Relaxed structures: PbSi3

In PbSi3, a fraction x of the Si atoms was replaced by Ge. Every composition used one cell of 8 atoms with 6 of these sites, and the atoms and the lattice relaxed.

PbSi2Ge (Cm), relaxed in PBEsol (our DFT code):
{"group": "Cm", "cell": {"a": 13.739, "b": 4.118, "c": 7.159, "beta": 99.34}, "sites": [["Ge", "2a", 0.2689, 0.5, 0.0967], ["Ge", "2a", 0.4566, 0, 0.6267], ["Pb", "2a", 0.0371, 0, 0.8241], ["Pb", "2a", 0.468, 0.5, 0.1767], ["Si", "2a", 0.0425, 0.5, 0.369], ["Si", "2a", 0.2165, 0.5, 0.4193], ["Si", "2a", 0.2315, 0, 0.9008], ["Si", "2a", 0.2789, 0, 0.5868]]}

PbSi2Ge (Cm), relaxed in HSE06 (our DFT code):
{"group": "Cm", "cell": {"a": 13.72, "b": 4.132, "c": 7.17, "beta": 99.42}, "sites": [["Ge", "2a", 0.0422, 0.5, 0.3715], ["Ge", "2a", 0.23, 0, 0.9037], ["Pb", "2a", 0.0311, 0, 0.823], ["Pb", "2a", 0.4641, 0.5, 0.1751], ["Si", "2a", 0.2207, 0.5, 0.4131], ["Si", "2a", 0.2696, 0.5, 0.0992], ["Si", "2a", 0.2836, 0, 0.5822], ["Si", "2a", 0.4585, 0, 0.6323]]}

Pb2Si3Ge3 (Cm), relaxed in r2SCAN (our DFT code):
{"group": "Cm", "cell": {"a": 13.828, "b": 4.159, "c": 7.227, "beta": 99.39}, "sites": [["Ge", "2a", 0.0414, 0.5, 0.3718], ["Ge", "2a", 0.2677, 0.5, 0.0951], ["Ge", "2a", 0.2829, 0, 0.5872], ["Pb", "2a", 0.0347, 0, 0.8223], ["Pb", "2a", 0.4657, 0.5, 0.1726], ["Si", "2a", 0.2179, 0.5, 0.4138], ["Si", "2a", 0.2286, 0, 0.9034], ["Si", "2a", 0.4609, 0, 0.6339]]}

Pb2Si3Ge3 (Cm), relaxed in PBEsol (our DFT code):
{"group": "Cm", "cell": {"a": 13.823, "b": 4.147, "c": 7.201, "beta": 99.35}, "sites": [["Ge", "2a", 0.2172, 0.5, 0.4134], ["Ge", "2a", 0.2328, 0, 0.9052], ["Ge", "2a", 0.458, 0, 0.6277], ["Pb", "2a", 0.035, 0, 0.8272], ["Pb", "2a", 0.4647, 0.5, 0.1775], ["Si", "2a", 0.0395, 0.5, 0.366], ["Si", "2a", 0.2711, 0.5, 0.097], ["Si", "2a", 0.2817, 0, 0.586]]}

Pb2Si3Ge3 (Cm), relaxed in HSE06 (our DFT code):
{"group": "Cm", "cell": {"a": 13.804, "b": 4.157, "c": 7.216, "beta": 99.43}, "sites": [["Ge", "2a", 0.041, 0.5, 0.3708], ["Ge", "2a", 0.2682, 0.5, 0.0948], ["Ge", "2a", 0.2829, 0, 0.5874], ["Pb", "2a", 0.0344, 0, 0.8228], ["Pb", "2a", 0.4659, 0.5, 0.1726], ["Si", "2a", 0.2182, 0.5, 0.4134], ["Si", "2a", 0.228, 0, 0.9031], ["Si", "2a", 0.4614, 0, 0.6351]]}

Pb2Si3Ge3 (Cm), relaxed in LDA (CP2K):
{"group": "Cm", "cell": {"a": 13.55, "b": 4.088, "c": 7.084, "beta": 99.56}, "sites": [["Ge", "2a", 0.0401, 0.5, 0.3682], ["Ge", "2a", 0.2691, 0.5, 0.0947], ["Ge", "2a", 0.2827, 0, 0.5874], ["Pb", "2a", 0.0339, 0, 0.8256], ["Pb", "2a", 0.4662, 0.5, 0.1716], ["Si", "2a", 0.2182, 0.5, 0.4128], ["Si", "2a", 0.2278, 0, 0.9031], ["Si", "2a", 0.4619, 0, 0.6366]]}

Pb2SiGe5 (Cm), relaxed in PBEsol (our DFT code):
{"group": "Cm", "cell": {"a": 14.04, "b": 4.191, "c": 7.298, "beta": 99.4}, "sites": [["Ge", "2a", 0.044, 0.5, 0.3674], ["Ge", "2a", 0.2295, 0, 0.9042], ["Ge", "2a", 0.2693, 0.5, 0.1013], ["Ge", "2a", 0.2806, 0, 0.5808], ["Ge", "2a", 0.4596, 0, 0.6308], ["Pb", "2a", 0.0343, 0, 0.8275], ["Pb", "2a", 0.4648, 0.5, 0.1751], ["Si", "2a", 0.2179, 0.5, 0.4128]]}

Pb2SiGe5 (Cm), relaxed in HSE06 (our DFT code):
{"group": "Cm", "cell": {"a": 13.992, "b": 4.209, "c": 7.316, "beta": 99.5}, "sites": [["Ge", "2a", 0.0392, 0.5, 0.3675], ["Ge", "2a", 0.2193, 0.5, 0.4182], ["Ge", "2a", 0.2296, 0, 0.8992], ["Ge", "2a", 0.2715, 0.5, 0.0957], ["Ge", "2a", 0.4574, 0, 0.6339], ["Pb", "2a", 0.0337, 0, 0.8251], ["Pb", "2a", 0.4671, 0.5, 0.1725], ["Si", "2a", 0.2822, 0, 0.5879]]}

PbGe3 (C2/m), relaxed in r2SCAN (our DFT code):
{"group": "C2/m", "cell": {"a": 14.116, "b": 4.237, "c": 7.366, "beta": 99.47}, "sites": [["Ge", "4i", 0.0394, 0.5, 0.3662], ["Ge", "4i", 0.2175, 0.5, 0.413], ["Ge", "4i", 0.2292, 0, 0.9038], ["Pb", "4i", 0.0345, 0, 0.827]]}

PbGe3 (C2/m), relaxed in HSE06 (our DFT code):
{"group": "C2/m", "cell": {"a": 14.088, "b": 4.24, "c": 7.364, "beta": 99.52}, "sites": [["Ge", "4i", 0.0388, 0.5, 0.365], ["Ge", "4i", 0.2176, 0.5, 0.4126], ["Ge", "4i", 0.2287, 0, 0.9039], ["Pb", "4i", 0.034, 0, 0.8274]]}

PbGe3 (C2/m), relaxed in LDA (CP2K):
{"group": "C2/m", "cell": {"a": 13.783, "b": 4.153, "c": 7.204, "beta": 99.63}, "sites": [["Ge", "4i", 0.0381, 0.5, 0.3633], ["Ge", "4i", 0.2176, 0.5, 0.4123], ["Ge", "4i", 0.2283, 0, 0.904], ["Pb", "4i", 0.0338, 0, 0.829]]}
